Relaxed structures: Ba3Y4O9

In Ba3Y4O9, a fraction x of the Y atoms was replaced by La. Every composition used one cell of 16 atoms with 4 of these sites, and the atoms and the lattice relaxed.

Ba3Y4O9 (R3), relaxed in HSE06 (VASP):
{"group": "R3", "cell": {"a": 6.077, "c": 25.401}, "sites": [["Ba", "3a", 0, 0, 0.1661], ["Ba", "3a", 0, 0, 0.5799], ["Ba", "3a", 0, 0, 0.9991], ["O", "9b", 0.0153, 0.5741, 0.0271], ["O", "9b", 0.1015, 0.3341, 0.916], ["O", "9b", 0.1117, 0.7648, 0.4726], ["Y", "3a", 0, 0, 0.3011], ["Y", "3a", 0, 0, 0.4262], ["Y", "3a", 0, 0, 0.7391], ["Y", "3a", 0, 0, 0.8645]]}

Ba3LaY3O9 (R3), relaxed in PBEsol (VASP):
{"group": "R3", "cell": {"a": 6.076, "c": 26.034}, "sites": [["Ba", "3a", 0, 0, 0.0007], ["Ba", "3a", 0, 0, 0.4382], ["Ba", "3a", 0, 0, 0.8373], ["La", "3a", 0, 0, 0.6987], ["O", "9b", 0.0132, 0.4371, 0.8604], ["O", "9b", 0.0724, 0.7212, 0.2982], ["O", "9b", 0.0923, 0.3385, 0.7527], ["Y", "3a", 0, 0, 0.1359], ["Y", "3a", 0, 0, 0.2585], ["Y", "3a", 0, 0, 0.574]]}

Ba3La2Y2O9 (R3), relaxed in PBEsol (VASP):
{"group": "R3", "cell": {"a": 6.156, "c": 26.29}, "sites": [["Ba", "3a", 0, 0, 0], ["Ba", "3a", 0, 0, 0.1699], ["Ba", "3a", 0, 0, 0.6056], ["La", "3a", 0, 0, 0.4251], ["La", "3a", 0, 0, 0.8647], ["O", "9b", 0.003, 0.5467, 0.0219], ["O", "9b", 0.0687, 0.7011, 0.4648], ["O", "9b", 0.0896, 0.3337, 0.9196], ["Y", "3a", 0, 0, 0.3005], ["Y", "3a", 0, 0, 0.7385]]}
